Relaxed structures: SnBiSbTe4

One point defect at a time was put into SnBiSbTe4: Te vacancy (next to 3 Sb); Sn-on-Bi antisite. The perfect cell has 28 atoms. Its lattice was held, and the atoms relaxed.

A neutral Te vacancy (next to 3 Sb) in SnBiSbTe4 (R3m), 28-atom cell, relaxed in rev-vdW-DF2 (VASP):
{"group": "R3m", "cell": {"a": 8.812, "c": 41.66}, "sites": [["Bi", "3a", 0, 0, 0.5718], ["Bi", "9b", 0.1674, 0.3347, 0.906], ["Sb", "3a", 0, 0, 0.4272], ["Sb", "9b", 0.1736, 0.3473, 0.76], ["Sn", "3a", 0, 0, 0.0011], ["Sn", "9b", 0.1679, 0.3359, 0.3343], ["Te", "3a", 0, 0, 0.2903], ["Te", "3a", 0, 0, 0.7161], ["Te", "3a", 0, 0, 0.865], ["Te", "9b", 0.0002, 0.5001, 0.7127], ["Te", "9b", 0.0016, 0.5008, 0.2895], ["Te", "9b", 0.0028, 0.5014, 0.8641], ["Te", "9b", 0.1682, 0.3364, 0.4652]]}
